Monoclinic Mn11ZnO16 from first principles

The starting structure is Materials Project mp-861549.

Method
VASP relaxed the atoms and the lattice in PBE+U, with PBE PAW potentials (O, Mn_pv, Zn), a 520 eV cutoff, Gaussian smearing of 0.05 eV, U = 3.9 eV on Mn d and 4×4×3 k-points along the computed cell's own vectors. r2SCAN was run once at that geometry, with no U, from the same starting spins. The spins are collinear and spin–orbit coupling is left out, so no moment has an orbital part. An atom's moment is the part within a sphere round it, so the atoms' moments needn't add up to the cell's. In a test, such moments on V to Ni lay typically 0.2 to 0.4 μB from measured ordered moments. In a test, a search of spin orders like the one below ended with antiparallel spins for three in four known antiferromagnets, and with parallel ones for seven in eight ferromagnets.

Computing times, on virtual CPUs of a shared Intel Xeon server
Method | k-points | Work | Runs | Total CPU time
PBE+U (VASP) | 4×4×3 | 1 cell of 28 atoms, relaxed | 6 | 3.8 h
r2SCAN (VASP) | 4×4×3 | 1 cell of 28 atoms, fixed geometry | 1 | 76 min
A total includes any relaxation, mostly from another method's geometry, and further runs for band edges, spin states, other properties or references, whose cells and meshes can differ.

The relaxed crystal lies within 0.1 Å of the higher symmetry C222. In a test of crystals so near a higher symmetry, about one in twenty had stopped over 1 meV per atom short of its minimum. The PBE+U formation energy is against the pure elements, each relaxed by the same method but with no U on Mn. It includes the fitted corrections of Wang et al. (2021) that the Materials Project uses: −0.687 eV for each O and −1.668 eV for each Mn. In a test on known compounds, such values lay typically 0.05 eV per atom from measured enthalpies, and over 0.18 in one case of ten. It doesn't show whether the crystal is stable against other compounds.

Structure
The crystal is monoclinic, C2 (No. 5), with a = 9.554 Å, b = 8.228 Å, c = 8.318 Å, β = 90.1°. These and the sites are of the conventional cell, and the computed one has 28 atoms.

Element | Site | Position | Spin moment in PBE+U (μB) | Spin moment in r2SCAN (μB)
O | 4c | 0.1334, 0.6396, 0.3602 | 0.03 | 0.03
O | 4c | 0.1163, 0.3888, 0.1126 | −0.03 | −0.03
O | 4c | 0.1335, 0.3614, 0.6427 | −0.04 | −0.06
O | 4c | 0.1301, 0.1356, 0.8651 | 0.04 | 0.05
O | 4c | 0.1294, 0.8648, 0.1366 | −0.03 | −0.04
O | 4c | 0.3835, 0.1104, 0.1103 | 0.04 | 0.06
O | 4c | 0.3832, 0.3876, 0.3897 | −0.03 | −0.03
O | 4c | 0.1166, 0.1126, 0.3913 | 0.04 | 0.06
Mn | 4c | 0.1239, 0.1244, 0.6278 | 3.88 | 3.75
Mn | 4c | 0.1242, 0.8766, 0.3740 | −3.84 | −3.71
Mn | 4c | 0.1234, 0.6263, 0.1248 | 3.88 | 3.75
Mn | 4c | 0.3751, 0.8735, 0.1219 | −3.84 | −3.70
Mn | 4c | 0.2502, 0.2488, 0.2497 | 4.56 | 4.42
Mn | 2b | 0, 0.4993, 1/2 | −4.56 | −4.43
Zn | 2a | 0, 0.9999, 0 | 0.00 | 0.00

Results
Net spin moment of the 28-atom cell: PBE+U gives 5.00 μB, r2SCAN gives 5.00 μB
Formation energy: PBE+U gives −2.037 eV/atom
Volume: PBE+U gives 11.68 Å³ per atom

In PBE+U the state given has antiparallel spins that don't cancel, and a gap at the computed k-points. Its spins started with sizes of 5 μB on Mn. The crystal was first relaxed from a start with parallel spins, and two other patterns of signs were then tried at that geometry. The lower lay 28 meV per atom of Mn below the first state, so it was relaxed in its turn and is the one given. The first had parallel spins, with a net moment of 47.00 μB for this cell. An order that wasn't tried may lie lower. The relaxation kept the symmetry of the atoms and their starting spins. Any distortions of under 0.02 Å were then averaged out. The crystal started in the space group C222 and ended in C2. That change may belong to this one state at 0 K, and need not be seen in a sample.